Relaxed structures: Al2B4N5P

In Al2B4N5P, every P atom was replaced by As or Sb. Each began in the structure of Al2B4N5P, and the atoms and the lattice relaxed within its symmetry.

Al2B4N5P (Cm), unstable to distortion according to a learned potential, relaxed in r2SCAN+rVV10 (VASP):
{"group": "Cm", "cell": {"a": 12.488, "b": 2.723, "c": 8.985, "beta": 126.7}, "sites": [["Al", "2a", 0.1085, 0.5, 0.3719], ["Al", "2a", 0.3852, 0, 0.5886], ["B", "2a", 0.0521, 0, 0.9189], ["B", "2a", 0.2529, 0, 0.7428], ["B", "2a", 0.298, 0.5, 0.2992], ["B", "2a", 0.382, 0.5, 0.0476], ["N", "2a", 0.0097, 0.5, 0.8392], ["N", "2a", 0.2053, 0, 0.5449], ["N", "2a", 0.2844, 0.5, 0.8405], ["N", "2a", 0.4085, 0.5, 0.4836], ["N", "2a", 0.4339, 0, 0.1442], ["P", "2a", 0.1794, 0, 0.1785]]}

Al2B4N5P (Cm), unstable to distortion according to a learned potential, relaxed in rev-vdW-DF2 (VASP):
{"group": "Cm", "cell": {"a": 12.42, "b": 2.732, "c": 8.894, "beta": 125.64}, "sites": [["Al", "2a", 0.1076, 0.5, 0.3763], ["Al", "2a", 0.3849, 0, 0.5854], ["B", "2a", 0.0514, 0, 0.9164], ["B", "2a", 0.2547, 0, 0.7478], ["B", "2a", 0.2965, 0.5, 0.2925], ["B", "2a", 0.3837, 0.5, 0.052], ["N", "2a", 0.0095, 0.5, 0.8365], ["N", "2a", 0.2058, 0, 0.5483], ["N", "2a", 0.2863, 0.5, 0.8455], ["N", "2a", 0.4071, 0.5, 0.4761], ["N", "2a", 0.4351, 0, 0.1474], ["P", "2a", 0.1774, 0, 0.1759]]}

Al2B4N5P (Cm), unstable to distortion according to a learned potential, relaxed in LDA (CP2K):
{"group": "Cm", "cell": {"a": 12.277, "b": 2.7, "c": 8.683, "beta": 124.81}, "sites": [["Al", "2a", 0.1092, 0.5, 0.3791], ["Al", "2a", 0.3826, 0, 0.5817], ["B", "2a", 0.0488, 0, 0.9125], ["B", "2a", 0.2567, 0, 0.7525], ["B", "2a", 0.2959, 0.5, 0.2864], ["B", "2a", 0.3861, 0.5, 0.058], ["N", "2a", 0.0065, 0.5, 0.8326], ["N", "2a", 0.2067, 0, 0.5501], ["N", "2a", 0.2883, 0.5, 0.8506], ["N", "2a", 0.4049, 0.5, 0.4713], ["N", "2a", 0.4381, 0, 0.1528], ["P", "2a", 0.1761, 0, 0.1723]]}

Al2B4N5As (Cm), relaxed in r2SCAN+rVV10 (VASP) (doubtful: the cells may differ in a second way, such as a distortion that only some of them made, so their differences needn't come from the stated change):
{"group": "Cm", "cell": {"a": 11.767, "b": 2.661, "c": 8.531, "beta": 123.32}, "sites": [["Al", "2a", 0.0643, 0.5, 0.4583], ["Al", "2a", 0.3529, 0, 0.5354], ["As", "2a", 0.1631, 0, 0.1533], ["B", "2a", 0.0406, 0, 0.8698], ["B", "2a", 0.2741, 0, 0.7832], ["B", "2a", 0.3207, 0.5, 0.2365], ["B", "2a", 0.3956, 0.5, 0.0928], ["N", "2a", 0.0002, 0.5, 0.7848], ["N", "2a", 0.2016, 0, 0.5724], ["N", "2a", 0.3087, 0.5, 0.8809], ["N", "2a", 0.4186, 0.5, 0.443], ["N", "2a", 0.4595, 0, 0.1897]]}

Al2B4N5As (Cm), relaxed in rev-vdW-DF2 (VASP) (doubtful: the cells may differ in a second way, such as a distortion that only some of them made, so their differences needn't come from the stated change):
{"group": "Cm", "cell": {"a": 11.809, "b": 2.668, "c": 8.559, "beta": 123.14}, "sites": [["Al", "2a", 0.0646, 0.5, 0.4585], ["Al", "2a", 0.3524, 0, 0.5356], ["As", "2a", 0.1612, 0, 0.1538], ["B", "2a", 0.0403, 0, 0.8689], ["B", "2a", 0.2741, 0, 0.7846], ["B", "2a", 0.3215, 0.5, 0.2346], ["B", "2a", 0.3956, 0.5, 0.0937], ["N", "2a", 0.0007, 0.5, 0.7843], ["N", "2a", 0.2018, 0, 0.5742], ["N", "2a", 0.3091, 0.5, 0.8819], ["N", "2a", 0.4174, 0.5, 0.4405], ["N", "2a", 0.4612, 0, 0.1894]]}

Al2B4N5As (Cm), relaxed in LDA (CP2K) (doubtful: the cells may differ in a second way, such as a distortion that only some of them made, so their differences needn't come from the stated change):
{"group": "Cm", "cell": {"a": 11.63, "b": 2.642, "c": 8.467, "beta": 123.17}, "sites": [["Al", "2a", 0.0643, 0.5, 0.4599], ["Al", "2a", 0.3523, 0, 0.535], ["As", "2a", 0.1609, 0, 0.1529], ["B", "2a", 0.0404, 0, 0.8692], ["B", "2a", 0.2753, 0, 0.7846], ["B", "2a", 0.3198, 0.5, 0.2335], ["B", "2a", 0.3966, 0.5, 0.094], ["N", "2a", 0.0008, 0.5, 0.7836], ["N", "2a", 0.2016, 0, 0.5738], ["N", "2a", 0.3107, 0.5, 0.8824], ["N", "2a", 0.4169, 0.5, 0.4403], ["N", "2a", 0.4604, 0, 0.1908]]}

Al2B4N5Sb (Cm), unstable to distortion according to a learned potential, relaxed in r2SCAN+rVV10 (VASP) (doubtful: the cells may differ in a second way, such as a distortion that only some of them made, so their differences needn't come from the stated change):
{"group": "Cm", "cell": {"a": 12.105, "b": 2.695, "c": 8.635, "beta": 122.99}, "sites": [["Al", "2a", 0.0677, 0.5, 0.4667], ["Al", "2a", 0.3477, 0, 0.5258], ["B", "2a", 0.026, 0, 0.8486], ["B", "2a", 0.2746, 0, 0.7885], ["B", "2a", 0.3371, 0.5, 0.2428], ["B", "2a", 0.3976, 0.5, 0.0973], ["N", "2a", 0.2006, 0, 0.5806], ["N", "2a", 0.3117, 0.5, 0.8866], ["N", "2a", 0.4231, 0.5, 0.445], ["N", "2a", 0.4661, 0, 0.1944], ["N", "2a", 0.49, 0, 0.7707], ["Sb", "2a", 0.1578, 0, 0.153]]}

Al2B4N5Sb (Cm), unstable to distortion according to a learned potential, relaxed in rev-vdW-DF2 (VASP) (doubtful: the cells may differ in a second way, such as a distortion that only some of them made, so their differences needn't come from the stated change):
{"group": "Cm", "cell": {"a": 12.126, "b": 2.706, "c": 8.657, "beta": 122.8}, "sites": [["Al", "2a", 0.1528, 0.5, 0.4735], ["Al", "2a", 0.4325, 0, 0.5335], ["B", "2a", 0.1021, 0, 0.9025], ["B", "2a", 0.1634, 0, 0.7582], ["B", "2a", 0.2254, 0.5, 0.2104], ["B", "2a", 0.4738, 0.5, 0.1519], ["N", "2a", 0.0091, 0.5, 0.2292], ["N", "2a", 0.0332, 0.5, 0.8064], ["N", "2a", 0.0776, 0, 0.5566], ["N", "2a", 0.1879, 0, 0.1128], ["N", "2a", 0.2993, 0.5, 0.4181], ["Sb", "2a", 0.343, 0.5, 0.847]]}

Al2B4N5Sb (Cm), unstable to distortion according to a learned potential, relaxed in LDA (CP2K) (doubtful: the cells may differ in a second way, such as a distortion that only some of them made, so their differences needn't come from the stated change):
{"group": "Cm", "cell": {"a": 11.972, "b": 2.678, "c": 8.573, "beta": 122.91}, "sites": [["Al", "2a", 0.0673, 0.5, 0.468], ["Al", "2a", 0.3474, 0, 0.5263], ["B", "2a", 0.0259, 0, 0.849], ["B", "2a", 0.2756, 0, 0.7892], ["B", "2a", 0.3358, 0.5, 0.2405], ["B", "2a", 0.3986, 0.5, 0.0976], ["N", "2a", 0.2007, 0, 0.5811], ["N", "2a", 0.3133, 0.5, 0.8871], ["N", "2a", 0.422, 0.5, 0.4431], ["N", "2a", 0.4654, 0, 0.1949], ["N", "2a", 0.4908, 0, 0.7706], ["Sb", "2a", 0.1572, 0, 0.1525]]}
